Crystal record: LiAg2BiCl6 (R3)

The starting structure is a calculated one from the Alexandria database (agm004961059).

How was it computed?
Structure relaxed by r2SCAN in our DFT code. Also run on that structure: the hybrid HSE06 (our DFT code). Relaxed separately: PBEsol (our DFT code).

Computing times, on virtual CPUs of a shared AMD EPYC server
Method | k-points | One run
r2SCAN (our DFT code) | 5×5×5 | 58 s on 1 CPU
PBEsol (our DFT code) | 5×5×5 | 37 s on 1 CPU
r2SCAN+D4 (our DFT code) | 5×5×5 | 41 s on 1 CPU
CAM-B3LYP (VASP) | 3×3×3 | not given
HSE06 (our DFT code) | 3×3×3 | 52 s on 1 CPU
HSE06+BSE (VASP) | 4×4×4 | not given
One run is the wall time to compute the 10-atom cell from scratch, at fixed geometry with those k-points, plus any analysis of its bands, orbitals and charges, which differs between methods. The time of a method with +BSE in its name includes its semilocal bands and screening, but not the run whose gap it borrows.

Spin-orbit coupling is left out of the properties listed below, though the crystal holds Bi.

Where are the atoms?
The crystal is trigonal (R3). Its primitive cell in extended XYZ format, in Å:
10
Lattice="3.4155 1.9719 6.0542 -3.4155 1.9719 6.0542 0 -3.9439 6.0542" pbc="T T T"
Li 0 0 18.162
Cl 0.962 -1.929 7.318
Cl -2.151 0.131 7.318
Cl 1.189 1.798 7.318
Cl -1.357 -1.88 10.423
Cl -0.95 2.115 10.423
Cl 2.307 -0.235 10.423
Ag 0 0 14.384
Ag 0 0 5.273
Bi 0 0 9.001

What is known of its stability?
At 0 K, r2SCAN finds no imaginary vibration at the zone centre.

What does the calculation predict?
Property | r2SCAN | HSE06 | PBEsol
Band gap (eV) | 3.42 | 4.31 | 2.77
Formation energy (eV/atom) | −1.124 | n/a | −0.955
Volume per atom (Å³) | 24.47 | n/a | 23.59
Mean static permittivity | 16.3 | n/a | 15.6
Bulk modulus (GPa) | n/a | n/a | 33
Harmonic-mean electron mass (m_e) | 0.901 | n/a | 0.811

In r2SCAN the gap is indirect; the valence edge is mainly Ag d and Cl p. CAM-B3LYP typically makes a semiconductor's gap 2.5 eV too wide. The hybrid CAM-B3LYP in the program VASP disagrees on the band gap, giving 7.18 eV. The machine-learned potential SevenNet-0+D3(BJ) has no result, as it relaxes the crystal to another structure. Excitons were added by the Bethe-Salpeter equation (HSE06+BSE, in VASP), on r2SCAN bands moved rigidly to the gap of HSE06. In tests, such excitons' binding energies lay 10 to 90% above those of published calculations. The ions are held still. In a polar crystal their screening weakens the real binding, at times severalfold if it is well under 1 eV. The equation's k-mesh and limited bands can put its refractive index 5% off, or 10% near the absorption edge. HSE06's gap is often 1 to 3 eV too narrow in a wide-gap crystal, and about 1 eV in a thin film, which puts the excitons too low by as much, and an index up to 15% too high. In HSE06+BSE, the lowest direct exciton's binding energy is 0.88 eV, the lowest bright exciton's energy is 3.48 eV and the mean refractive index at 589 nm is 2.16. The binding energy counts from the smallest direct gap, and that exciton is bright.